Computed properties of BeZnTeS (Pm)

This crystal was built from BeZnTe2 (Pmn21) by replacing 50% of the Te by S in an ordered pattern.

The DFT code relaxed the cell in r2SCAN, with the DFT code's soft PAW datasets, plane waves to 500 eV, Gaussian smearing of 0.02 eV. That geometry also served for the hybrid HSE06. A copy was also relaxed with PBEsol.

Computing times, on virtual CPUs of a shared AMD EPYC server
Method | k-points | One run
r2SCAN | 7×3×5 | 56 s on 1 CPU
PBEsol | 7×3×5 | 32 s on 1 CPU
r2SCAN+SOC | 7×3×5 | 92 s on 1 CPU
HSE06 | 4×2×3 | 46 s on 1 CPU
HISS+SOC | 4×2×3 | 3.6 min on 2 CPUs
One run is the wall time to compute the 8-atom cell from scratch, at fixed geometry with those k-points, plus any analysis of its bands, orbitals and charges, which differs between methods.

Spin-orbit coupling is left out of the properties listed below, though the crystal holds Te. The formation energy's elemental references include the S8 molecule.

data_BeZnTeS
_symmetry_space_group_name_H-M 'Pm'
_symmetry_Int_Tables_number 6
_cell_length_a 5.489
_cell_length_b 3.901
_cell_length_c 7.831
_cell_angle_alpha 90
_cell_angle_beta 90.14
_cell_angle_gamma 90
loop_
_atom_site_label
_atom_site_fract_x
_atom_site_fract_y
_atom_site_fract_z
Be1 0.037 0 0.3816
Be2 0.4712 0.5 0.6129
Zn1 0.0312 0 0.866
Zn2 0.4659 0.5 0.1385
S1 0.2684 0 0.6066
Te1 0.7722 0.5 0.3884
S2 0.227 0 0.1422
Te2 0.7237 0.5 0.8638

Property | r2SCAN | HSE06 | PBEsol
Band gap (eV) | 1.66 | 2.09 | 1.13
Formation energy (eV/atom) | −0.713 | n/a | −0.578
Volume per atom (Å³) | 20.96 | n/a | 20.46
Mean static permittivity | 9.4 | n/a | n/a
Bulk modulus (GPa) | n/a | n/a | 67
Harmonic-mean electron mass (m_e) | 0.298 | n/a | 0.274

In r2SCAN the gap is nearly direct; the valence edge is mainly Te p.

At 0 K, r2SCAN finds no imaginary vibration at the zone centre. Its r2SCAN energy of mixing from BeZnTe2 and BeZnS2 in the Pmn21 structure is +86 meV/atom.